Relaxed structures: Ta8NbV5

A uniaxial stress strained Ta8NbV5 along [100]. Positive strain is tensile. Indices refer to the conventional cell of the ordered crystal (Pm). The atoms and the rest of the lattice relaxed, so that the only stress is the imposed one.

Ta8NbV5 (Pm), relaxed in r2SCAN (VASP):
{"group": "Pm", "cell": {"a": 6.955, "b": 4.542, "c": 7.87, "beta": 112.22}, "sites": [["Nb", "1b", 0.7087, 0.5, 0.0695], ["Ta", "1a", 0.1361, 0, 0.7127], ["Ta", "1a", 0.4127, 0, 0.1394], ["Ta", "1a", 0.5802, 0, 0.8549], ["Ta", "1a", 0.8686, 0, 0.2941], ["Ta", "1b", 0.1424, 0.5, 0.2134], ["Ta", "1b", 0.4128, 0.5, 0.6365], ["Ta", "1b", 0.5829, 0.5, 0.3663], ["Ta", "1b", 0.8664, 0.5, 0.7842], ["V", "1a", 0.0032, 0, 0.9991], ["V", "1a", 0.2915, 0, 0.4306], ["V", "1a", 0.7079, 0, 0.569], ["V", "1b", 0.0013, 0.5, 0.5018], ["V", "1b", 0.2853, 0.5, 0.9282]]}

Ta8NbV5 (Pm), -1% uniaxial strain along [100], relaxed in r2SCAN (VASP):
{"group": "Pm", "cell": {"a": 6.885, "b": 4.567, "c": 7.887, "beta": 112.13}, "sites": [["Nb", "1b", 0.7078, 0.5, 0.0691], ["Ta", "1a", 0.1357, 0, 0.7125], ["Ta", "1a", 0.4125, 0, 0.1395], ["Ta", "1a", 0.5809, 0, 0.855], ["Ta", "1a", 0.8687, 0, 0.2944], ["Ta", "1b", 0.142, 0.5, 0.2132], ["Ta", "1b", 0.413, 0.5, 0.6366], ["Ta", "1b", 0.5834, 0.5, 0.3665], ["Ta", "1b", 0.8666, 0.5, 0.7842], ["V", "1a", 0.0024, 0, 0.9989], ["V", "1a", 0.2929, 0, 0.431], ["V", "1a", 0.7064, 0, 0.5686], ["V", "1b", 0.0009, 0.5, 0.5017], ["V", "1b", 0.2867, 0.5, 0.9288]]}

Ta8NbV5 (Pm), -1% uniaxial strain along [100], relaxed in PBEsol (VASP):
{"group": "Pm", "cell": {"a": 6.842, "b": 4.521, "c": 7.802, "beta": 111.87}, "sites": [["Nb", "1b", 0.7092, 0.5, 0.0695], ["Ta", "1a", 0.1361, 0, 0.7126], ["Ta", "1a", 0.4135, 0, 0.1398], ["Ta", "1a", 0.5798, 0, 0.8547], ["Ta", "1a", 0.8685, 0, 0.2942], ["Ta", "1b", 0.1418, 0.5, 0.2133], ["Ta", "1b", 0.4138, 0.5, 0.637], ["Ta", "1b", 0.582, 0.5, 0.3659], ["Ta", "1b", 0.8666, 0.5, 0.7842], ["V", "1a", 0.0032, 0, 0.9992], ["V", "1a", 0.2902, 0, 0.4304], ["V", "1a", 0.7082, 0, 0.5689], ["V", "1b", 0.0015, 0.5, 0.5019], ["V", "1b", 0.2856, 0.5, 0.9285]]}

Ta8NbV5 (Pm), -2% uniaxial strain along [100], relaxed in r2SCAN (VASP):
{"group": "Pm", "cell": {"a": 6.815, "b": 4.592, "c": 7.907, "beta": 112.05}, "sites": [["Nb", "1b", 0.7068, 0.5, 0.0686], ["Ta", "1a", 0.1351, 0, 0.7124], ["Ta", "1a", 0.4124, 0, 0.1396], ["Ta", "1a", 0.5817, 0, 0.8551], ["Ta", "1a", 0.8692, 0, 0.2947], ["Ta", "1b", 0.1416, 0.5, 0.213], ["Ta", "1b", 0.4129, 0.5, 0.6369], ["Ta", "1b", 0.584, 0.5, 0.3667], ["Ta", "1b", 0.8668, 0.5, 0.7839], ["V", "1a", 0.0016, 0, 0.9987], ["V", "1a", 0.2943, 0, 0.4317], ["V", "1a", 0.7049, 0, 0.5679], ["V", "1b", 0.0008, 0.5, 0.5013], ["V", "1b", 0.2879, 0.5, 0.9296]]}

Ta8NbV5 (Pm), -2% uniaxial strain along [100], relaxed in PBEsol (VASP):
{"group": "Pm", "cell": {"a": 6.773, "b": 4.546, "c": 7.817, "beta": 111.73}, "sites": [["Nb", "1b", 0.7084, 0.5, 0.0691], ["Ta", "1a", 0.1356, 0, 0.7126], ["Ta", "1a", 0.4135, 0, 0.1399], ["Ta", "1a", 0.5804, 0, 0.8547], ["Ta", "1a", 0.8687, 0, 0.2943], ["Ta", "1b", 0.1415, 0.5, 0.2132], ["Ta", "1b", 0.4138, 0.5, 0.6372], ["Ta", "1b", 0.5824, 0.5, 0.366], ["Ta", "1b", 0.8667, 0.5, 0.7839], ["V", "1a", 0.0025, 0, 0.9992], ["V", "1a", 0.2916, 0, 0.431], ["V", "1a", 0.7069, 0, 0.5683], ["V", "1b", 0.0014, 0.5, 0.5017], ["V", "1b", 0.2866, 0.5, 0.9291]]}

Ta8NbV5 (Pm), -3% uniaxial strain along [100], relaxed in r2SCAN (VASP):
{"group": "Pm", "cell": {"a": 6.746, "b": 4.618, "c": 7.932, "beta": 111.98}, "sites": [["Nb", "1b", 0.706, 0.5, 0.068], ["Ta", "1a", 0.1341, 0, 0.7122], ["Ta", "1a", 0.4126, 0, 0.1398], ["Ta", "1a", 0.5821, 0, 0.8551], ["Ta", "1a", 0.8699, 0, 0.2947], ["Ta", "1b", 0.1411, 0.5, 0.2129], ["Ta", "1b", 0.4128, 0.5, 0.6374], ["Ta", "1b", 0.5846, 0.5, 0.3668], ["Ta", "1b", 0.867, 0.5, 0.7835], ["V", "1a", 0.0009, 0, 0.9986], ["V", "1a", 0.2958, 0, 0.4326], ["V", "1a", 0.7035, 0, 0.5671], ["V", "1b", 0.0007, 0.5, 0.5007], ["V", "1b", 0.2888, 0.5, 0.9305]]}

Ta8NbV5 (Pm), -3% uniaxial strain along [100], relaxed in PBEsol (VASP):
{"group": "Pm", "cell": {"a": 6.704, "b": 4.571, "c": 7.839, "beta": 111.63}, "sites": [["Nb", "1b", 0.7074, 0.5, 0.0684], ["Ta", "1a", 0.1349, 0, 0.7125], ["Ta", "1a", 0.4137, 0, 0.1402], ["Ta", "1a", 0.5808, 0, 0.8548], ["Ta", "1a", 0.8692, 0, 0.2943], ["Ta", "1b", 0.1411, 0.5, 0.213], ["Ta", "1b", 0.4138, 0.5, 0.6377], ["Ta", "1b", 0.5829, 0.5, 0.3662], ["Ta", "1b", 0.8668, 0.5, 0.7834], ["V", "1a", 0.0017, 0, 0.9989], ["V", "1a", 0.293, 0, 0.4317], ["V", "1a", 0.7056, 0, 0.5675], ["V", "1b", 0.0013, 0.5, 0.5011], ["V", "1b", 0.2877, 0.5, 0.9302]]}

Ta8NbV5 (Pm), -3% uniaxial strain along [100], other dimensions held, relaxed in r2SCAN (VASP):
{"group": "Pm", "cell": {"a": 6.746, "b": 4.543, "c": 7.834, "beta": 111.6}, "sites": [["Nb", "1b", 0.707, 0.5, 0.0686], ["Ta", "1a", 0.1352, 0, 0.7124], ["Ta", "1a", 0.4124, 0, 0.1396], ["Ta", "1a", 0.5816, 0, 0.855], ["Ta", "1a", 0.8695, 0, 0.2947], ["Ta", "1b", 0.1412, 0.5, 0.213], ["Ta", "1b", 0.4129, 0.5, 0.6371], ["Ta", "1b", 0.5838, 0.5, 0.3666], ["Ta", "1b", 0.867, 0.5, 0.7838], ["V", "1a", 0.0018, 0, 0.999], ["V", "1a", 0.2935, 0, 0.4317], ["V", "1a", 0.7052, 0, 0.5678], ["V", "1b", 0.0011, 0.5, 0.5012], ["V", "1b", 0.2878, 0.5, 0.9296]]}

Ta8NbV5 (Pm), -3% uniaxial strain along [100], other dimensions held, relaxed in PBEsol (VASP):
{"group": "Pm", "cell": {"a": 6.704, "b": 4.497, "c": 7.76, "beta": 111.46}, "sites": [["Nb", "1b", 0.7083, 0.5, 0.069], ["Ta", "1a", 0.1354, 0, 0.7125], ["Ta", "1a", 0.4135, 0, 0.1397], ["Ta", "1a", 0.5806, 0, 0.8547], ["Ta", "1a", 0.8691, 0, 0.2946], ["Ta", "1b", 0.1411, 0.5, 0.2131], ["Ta", "1b", 0.4137, 0.5, 0.6372], ["Ta", "1b", 0.5825, 0.5, 0.366], ["Ta", "1b", 0.8669, 0.5, 0.784], ["V", "1a", 0.0025, 0, 0.9993], ["V", "1a", 0.2915, 0, 0.4309], ["V", "1a", 0.7067, 0, 0.5682], ["V", "1b", 0.0016, 0.5, 0.5016], ["V", "1b", 0.2868, 0.5, 0.9292]]}
